Monoclinic VFe2NiPt from first principles

VFe2NiPt was derived from VFe2Pt2 (C2/m) by making a 1 + 1 superlattice of Pt and Ni (010) planes ({001} on the underlying tetragonal axes).

Structure relaxed by PBEsol in the program VASP. Relaxed separately: the machine-learned potential MACE-MPA-0.

Computing times, on virtual CPUs of a shared Intel Xeon server
Method | k-points | One run
PBEsol (VASP) | 8×5×5 | not given
r2SCAN (VASP) | 8×5×5 | not given
MACE-MPA-0 | n/a | under 1 s on 1 CPU
PBEsol+DMFT (w2dynamics) | 10×6×6 | 18 min on 16 CPUs
One run is the wall time to compute the 10-atom cell from scratch, at fixed geometry with those k-points, plus any analysis of its bands, orbitals and charges, which differs between methods. DMFT's k-points and times are for primitive cells, which can have fewer atoms, and one run covers its bands and all the iterations of its loop.

The spins were started parallel, and another order may lie lower.

data_VFe2NiPt
_symmetry_space_group_name_H-M 'P2/m'
_symmetry_Int_Tables_number 10
_cell_length_a 5.751
_cell_length_b 3.598
_cell_length_c 5.851
_cell_angle_alpha 90
_cell_angle_beta 91.62
_cell_angle_gamma 90
loop_
_atom_site_label
_atom_site_fract_x
_atom_site_fract_y
_atom_site_fract_z
V1 0 0 0
V2 0.5 0.5 0.5
Fe1 0.2147 0 0.3991
Fe2 0.3131 0.5 0.0983
Ni1 0.5913 0 0.1935
Pt1 0.102 0.5 0.7075

At 0 K, MACE-MPA-0 finds no imaginary vibration in a supercell of 80 atoms.

Property | Method and value
Formation energy (eV/atom) | MACE-MPA-0 gives −0.195
Volume per atom (Å³) | MACE-MPA-0 gives 12.65
Bulk modulus (GPa) | MACE-MPA-0 gives 178

Dynamical mean-field theory (PBEsol+DMFT in w2dynamics; U = 6.6 eV and J = 0.82 eV on Fe d; U = 8.5 eV and J = 0.93 eV on Ni d; U = 4.9 eV and J = 0.64 eV on V d) describes the paramagnet at 600 K. Such results depend on U and J. The paramagnet is a metal whose quasiparticles are damped, so its mass enhancement is rough. It has a mass enhancement of 2.4 and unscreened d moments of up to 1.4 μB.